Relaxed structures: RbLi2InCl6

Films of RbLi2InCl6 with (11-20) faces were cut to different thicknesses. Each has the bulk's composition, and bare surfaces. Indices refer to the conventional cell of the ordered crystal (R-3). The in-plane lattice was held at the bulk's, and all atoms relaxed.

RbLi2InCl6 (R-3), relaxed in PBEsol:
{"group": "R-3", "cell": {"a": 6.37, "c": 23.303}, "sites": [["Cl", "18f", 0.0001, 0.6711, 0.5602], ["In", "3b", 0, 0, 0.5], ["Li", "6c", 0, 0, 0.1699], ["Rb", "3a", 0, 0, 0]]}

RbLi2InCl6 (R-3), relaxed in r2SCAN+rVV10:
{"group": "R-3", "cell": {"a": 6.371, "c": 23.206}, "sites": [["Cl", "18f", 0.0024, 0.6728, 0.4392], ["In", "3b", 0, 0, 0.5], ["Li", "6c", 0, 0, 0.1701], ["Rb", "3a", 0, 0, 0]]}

The (11-20) surface of RbLi2InCl6 (R-3), 6.4 Å film, relaxed in HSE06:
20
Lattice="10.8277 0.0154 0 -3.138 8.1055 0 0 0 18.3635" pbc="T T F"
Cl 6.738 3.88 6.572
Cl 4.219 1.017 6.827
Cl -2.165 6.876 7.275
Li 6.399 1.506 7.558
Li 0.154 7.262 7.733
In 8.615 4.524 7.979
Rb 3.685 3.897 8.064
Cl 0.309 4.73 8.054
Cl 3.787 7.212 8.158
Cl 8.921 2.072 8.368
Cl 5.751 2.003 9.995
Cl 7.748 4.969 10.205
Rb 0.16 0.164 10.3
Cl 0.398 7.436 10.31
In 2.92 7.657 10.385
Li 0.553 4.904 10.631
Li 8.274 2.569 10.806
Cl 2.872 5.29 11.089
Cl -0.374 3.044 11.536
Cl 7.934 0.196 11.792

The (11-20) surface of RbLi2InCl6 (R-3), 6.4 Å film, relaxed in PBEsol:
20
Lattice="10.6975 -0.0001 0 -3.1117 8.0112 0 0 0 18.3635" pbc="T T F"
Cl 6.607 3.844 6.622
Cl 4.148 1.046 6.856
Cl -2.131 6.811 7.282
Li 6.329 1.51 7.568
Li 0.19 7.165 7.758
In 8.511 4.457 8.005
Rb 3.63 3.846 8.135
Cl 0.334 4.656 8.073
Cl 3.684 7.108 8.117
Cl 8.799 2.001 8.357
Cl 5.691 2.005 10.006
Rb 0.163 0.16 10.229
Cl 7.694 4.909 10.247
Cl 0.347 7.36 10.291
In 2.868 7.56 10.359
Li 0.491 4.852 10.605
Li 8.162 2.496 10.795
Cl 2.812 5.205 11.081
Cl -0.355 2.96 11.507
Cl 7.883 0.161 11.742

The (11-20) surface of RbLi2InCl6 (R-3), 6.4 Å film, relaxed in r2SCAN:
20
Lattice="10.7905 0.0009 0 -3.1381 8.0807 0 0 0 18.3635" pbc="T T F"
Cl 6.683 3.869 6.594
Cl 4.199 1.014 6.828
Cl -2.166 6.86 7.275
Li 6.389 1.5 7.543
Li 0.162 7.224 7.739
In 8.581 4.495 7.99
Rb 3.662 3.874 8.099
Cl 0.322 4.702 8.066
Cl 3.761 7.17 8.142
Cl 8.887 2.039 8.367
Cl 5.73 2.003 9.997
Cl 7.718 4.952 10.221
Rb 0.164 0.167 10.264
Cl 0.367 7.419 10.298
In 2.897 7.627 10.373
Li 0.526 4.898 10.625
Li 8.228 2.541 10.821
Cl 2.854 5.261 11.089
Cl -0.373 3.027 11.536
Cl 7.934 0.173 11.769

The (11-20) surface of RbLi2InCl6 (R-3), 9.6 Å film, relaxed in HSE06:
30
Lattice="10.8277 0.0154 0 -3.138 8.1055 0 0 0 21.5484" pbc="T T F"
Cl 5.327 0.723 6.174
Cl 7.91 3.714 6.286
Cl 0.705 4.889 6.39
Li 7.236 1.517 7.102
Li 1.511 7.134 7.517
Cl 9.605 1.12 7.634
Rb 3.769 3.176 7.622
In -0.876 3.534 7.603
Cl 3.263 6.552 9.073
Cl 3.365 0.079 9.335
Cl 0.957 3.045 9.354
Cl -1.86 5.028 9.36
Cl 6.406 2.062 9.468
Li 7.65 3.54 10.74
Rb 0 0 10.774
In 5.414 0.008 10.774
Li 0.039 4.58 10.809
Cl 1.283 6.059 12.08
Cl 9.55 3.092 12.188
Cl 6.732 5.076 12.194
Cl 4.325 8.042 12.213
Cl 4.427 1.569 12.475
In 8.566 4.586 13.945
Rb 3.921 4.944 13.926
Cl -1.915 7.001 13.915
Li 6.179 0.987 14.031
Li 0.453 6.604 14.446
Cl 6.984 3.232 15.158
Cl -0.221 4.407 15.263
Cl 2.363 7.398 15.375

The (11-20) surface of RbLi2InCl6 (R-3), 9.6 Å film, relaxed in PBEsol:
30
Lattice="10.6975 -0.0001 0 -3.1117 8.0112 0 0 0 21.5484" pbc="T T F"
Cl 5.178 0.716 6.219
Cl 7.783 3.632 6.324
Cl 0.705 4.814 6.433
Li 7.114 1.443 7.143
Li 1.412 7.016 7.552
Cl 9.466 1.036 7.697
Rb 3.692 3.125 7.678
In -0.884 3.466 7.651
Cl 3.197 6.448 9.065
Cl 3.269 0.064 9.378
Cl 6.297 2.035 9.449
Cl 0.942 2.981 9.391
Cl -1.866 4.993 9.378
Li 7.564 3.456 10.745
Rb 0 0 10.774
In 5.349 0 10.774
Li 0.022 4.555 10.803
Cl 1.288 5.976 12.099
Cl 9.452 3.018 12.17
Cl 6.644 5.03 12.157
Cl 4.316 7.947 12.17
Cl 4.389 1.563 12.484
In 8.47 4.545 13.897
Rb 3.894 4.886 13.87
Cl -1.881 6.975 13.851
Li 6.174 0.995 13.996
Li 0.472 6.569 14.405
Cl 6.881 3.197 15.116
Cl -0.198 4.379 15.224
Cl 2.408 7.295 15.33

The (11-20) surface of RbLi2InCl6 (R-3), 9.6 Å film, relaxed in r2SCAN:
30
Lattice="10.7905 0.0009 0 -3.1381 8.0807 0 0 0 21.5484" pbc="T T F"
Cl 5.263 0.7 6.189
Cl 7.868 3.66 6.308
Cl 0.691 4.863 6.411
Li 7.188 1.458 7.126
Li 1.441 7.076 7.528
Rb 3.751 3.185 7.64
In -0.885 3.497 7.638
Cl 9.557 1.061 7.692
Cl 3.229 6.504 9.068
Cl 3.322 0.077 9.36
Cl 0.963 3.025 9.376
Cl -1.865 5.034 9.369
Cl 6.374 2.046 9.456
Li 7.624 3.509 10.737
Rb 0 0 10.774
In 5.395 0 10.774
Li 0.028 4.573 10.812
Cl 1.279 6.035 12.092
Cl 9.517 3.048 12.18
Cl 6.69 5.056 12.172
Cl 4.33 8.004 12.189
Cl 4.423 1.577 12.48
In 8.537 4.585 13.91
Rb 3.901 4.897 13.908
Cl -1.904 7.02 13.856
Li 6.212 1.005 14.02
Li 0.465 6.624 14.422
Cl 6.962 3.219 15.137
Cl -0.215 4.422 15.24
Cl 2.389 7.381 15.359

The (11-20) surface of RbLi2InCl6 (R-3), 12.7 Å film, relaxed in HSE06:
40
Lattice="10.8277 0.0154 0 -3.138 8.1055 0 0 0 24.7333" pbc="T T F"
Cl 5.203 0.958 6.073
Cl 0.461 5.101 6.342
Cl 7.787 3.913 6.4
Li 7.121 1.664 7.105
Li 1.479 7.215 7.257
Rb 3.752 3.496 7.432
Cl 9.511 1.304 7.711
In -0.988 3.725 7.721
Cl 3.531 6.761 8.584
Cl 0.993 3.328 9.275
Cl 0.292 7.845 9.268
Cl 6.187 2.183 9.413
Cl 8.756 4.817 9.689
Rb 0.298 0.101 10.472
In 2.495 8.019 10.461
Li 7.888 2.837 11.055
Li 0.017 4.8 11.054
Cl 7.821 0.299 11.723
Cl 2.037 5.91 11.824
Cl 4.5 1.173 12.373
Cl -0.655 2.887 12.36
Cl -1.33 6.256 12.91
Cl 6.851 3.777 13.01
Li 6.784 1.238 13.678
Li 0.69 7.366 13.679
Rb 3.547 3.959 14.261
In 9.039 4.162 14.272
Cl 2.778 7.365 15.044
Cl 8.486 1.893 15.32
Cl 2.852 0.733 15.458
Cl 0.414 4.321 15.465
Cl 8.003 5.42 16.149
In 4.833 0.335 17.013
Cl 5.161 2.772 17.022
Rb 0.093 0.564 17.301
Li -0.772 4.951 17.476
Li 7.552 2.412 17.629
Cl 6.885 0.163 18.333
Cl 0.245 7.065 18.391
Cl 9.469 3.118 18.66

The (11-20) surface of RbLi2InCl6 (R-3), 12.7 Å film, relaxed in PBEsol:
40
Lattice="10.6975 -0.0001 0 -3.1117 8.0112 0 0 0 24.7333" pbc="T T F"
Cl 5.069 0.955 6.169
Cl 7.718 3.794 6.424
Cl 0.522 4.976 6.396
Li 7.016 1.58 7.202
Li 1.428 7.087 7.32
Rb 3.674 3.465 7.511
In -0.967 3.653 7.796
Cl 9.377 1.217 7.872
Cl 3.508 6.689 8.596
Cl 0.243 7.632 9.347
Cl 6.076 2.175 9.446
Cl 0.996 3.298 9.365
Cl 8.598 4.763 9.716
Rb 0.3 0.126 10.541
In 2.462 7.916 10.489
Li 7.826 2.77 11.061
Li -0.031 4.84 11.062
Cl 7.76 0.296 11.737
Cl 2.038 5.807 11.868
Cl -0.634 2.863 12.342
Cl 4.427 1.143 12.392
Cl -1.356 6.209 12.865
Cl 6.731 3.709 12.996
Li 6.664 1.235 13.672
Li 0.713 7.176 13.671
Rb 3.493 3.879 14.192
In 8.917 4.101 14.244
Cl 2.781 7.254 15.018
Cl 8.414 1.83 15.287
Cl 2.797 0.708 15.368
Cl 0.439 4.385 15.386
Cl 7.87 5.327 16.138
In 4.76 0.353 16.937
Cl 5.113 2.788 16.861
Rb 0.119 0.541 17.222
Li -0.747 4.93 17.413
Li 7.475 2.426 17.532
Cl 6.772 0.212 18.309
Cl 0.159 7.04 18.338
Cl 9.421 3.051 18.564

The (11-20) surface of RbLi2InCl6 (R-3), 12.7 Å film, relaxed in r2SCAN:
40
Lattice="10.7905 0.0009 0 -3.1381 8.0807 0 0 0 24.7333" pbc="T T F"
Cl 5.148 0.929 6.099
Cl 0.464 5.057 6.345
Cl 7.76 3.846 6.404
Li 7.075 1.606 7.149
Li 1.444 7.149 7.278
Rb 3.734 3.506 7.422
Cl 9.449 1.257 7.824
In -0.99 3.697 7.752
Cl 3.521 6.731 8.593
Cl 1.006 3.335 9.296
Cl 0.254 7.729 9.308
Cl 6.123 2.174 9.42
Cl 8.689 4.794 9.698
Rb 0.305 0.123 10.527
In 2.47 7.982 10.477
Li 7.875 2.799 11.044
Li -0.002 4.841 11.042
Cl 7.805 0.297 11.73
Cl 2.044 5.866 11.851
Cl 4.455 1.153 12.381
Cl -0.628 2.888 12.352
Cl -1.356 6.255 12.882
Cl 6.812 3.745 13.003
Li 6.742 1.243 13.69
Li 0.69 7.28 13.691
Rb 3.521 3.917 14.206
In 9.008 4.141 14.256
Cl 2.789 7.329 15.035
Cl 8.494 1.867 15.313
Cl 2.82 0.706 15.437
Cl 0.434 4.392 15.425
Cl 7.958 5.391 16.14
Cl 5.168 2.784 16.909
In 4.816 0.343 16.981
Rb 0.092 0.534 17.311
Li -0.756 4.972 17.455
Li 7.542 2.436 17.584
Cl 6.857 0.196 18.33
Cl 0.224 7.065 18.388
Cl 9.469 3.113 18.635

The (11-20) surface of RbLi2InCl6 (R-3), 12.7 Å film, relaxed in r2SCAN+rVV10:
40
Lattice="10.6749 0.0235 0 -3.0875 7.9894 0 0 0 24.7333" pbc="T T F"
Cl 5.063 0.904 6.135
Cl 7.635 3.806 6.449
Cl 0.453 4.987 6.352
Li 6.982 1.561 7.201
Li 1.428 7.038 7.312
Rb 3.711 3.508 7.418
In -0.992 3.654 7.788
Cl 9.335 1.241 7.899
Cl 3.528 6.664 8.608
Cl 1.017 3.323 9.313
Cl 0.246 7.562 9.347
Cl 6.023 2.171 9.447
Cl 8.56 4.774 9.722
In 2.462 7.887 10.498
Rb 0.308 0.145 10.564
Li 7.796 2.78 11.045
Li -0.002 4.84 11.027
Cl 7.744 0.304 11.742
Cl 2.06 5.773 11.867
Cl -0.585 2.873 12.345
Cl 4.378 1.133 12.389
Cl -1.354 6.222 12.866
Cl 6.724 3.725 12.991
Li 6.673 1.25 13.688
Li 0.709 7.156 13.706
Rb 3.486 3.861 14.169
In 8.919 4.132 14.235
Cl 2.821 7.246 15.011
Cl 8.446 1.859 15.286
Cl 2.776 0.684 15.42
Cl 0.46 4.434 15.386
Cl 7.853 5.356 16.125
Cl 5.134 2.789 16.834
In 4.786 0.352 16.945
Rb 0.083 0.499 17.315
Li -0.722 4.957 17.421
Li 7.487 2.469 17.532
Cl 6.834 0.224 18.284
Cl 0.253 7.008 18.381
Cl 9.406 3.126 18.599
